Cubic Cs3RbBr4 from first principles

This crystal was derived from CsCl (Pm-3m) by replacing 25% of the Cs by Rb in an ordered pattern, then replacing Cl by Br.

Method
Structure relaxed by PBEsol in the program VASP. Also run on that structure: the hybrid HSE06@PBE (GPAW). Relaxed separately: the machine-learned potential PET-MAD-S 1.6.

Computing times, on virtual CPUs of a shared Intel Xeon server
Method | k-points | One run
PBEsol (VASP) | 4×4×4 | not given
SCAN (VASP) | 4×4×4 | not given
HSE06@PBE (GPAW) | 3×3×3 | 54 s on 4 CPUs
PET-MAD-S 1.6 | n/a | under 1 s on 1 CPU
One run is the wall time to compute the 8-atom cell from scratch, at fixed geometry with those k-points, plus any analysis of its bands, orbitals and charges, which differs between methods.

The formation energy's elemental references include the Br2 molecule.

Properties
Property | PBEsol | HSE06@PBE | PET-MAD-S 1.6
Band gap (eV) | 4.18 | 5.46 | n/a
Formation energy (eV/atom) | −1.875 | n/a | −2.114
Volume per atom (Å³) | 37.37 | n/a | 39.39
Mean static permittivity | 8.7 | n/a | n/a
Bulk modulus (GPa) | 16 | n/a | 14

In PBEsol the gap is direct; the valence edge is mainly Br p; the conduction edge is mainly Br s, Rb s and Cs s.

Stability
At 0 K, PBEsol finds no imaginary vibration at the zone centre.

Structure
The crystal is cubic (Im-3m). Its primitive cell in JSON:
{"lattice_angstrom": [[4.2124, 4.2124, 4.2124], [-4.2124, 4.2124, -4.2124], [-4.2124, -4.2124, 4.2124]], "species": ["Br", "Br", "Br", "Br", "Rb", "Cs", "Cs", "Cs"], "fractional": [[0.5, 0.0, 0.0], [0.5, 0.5, 0.5], [0.0, 0.0, 0.5], [0.0, 0.5, 0.0], [0.0, 0.0, 0.0], [0.0, 0.5, 0.5], [0.5, 0.0, 0.5], [0.5, 0.5, 0.0]]}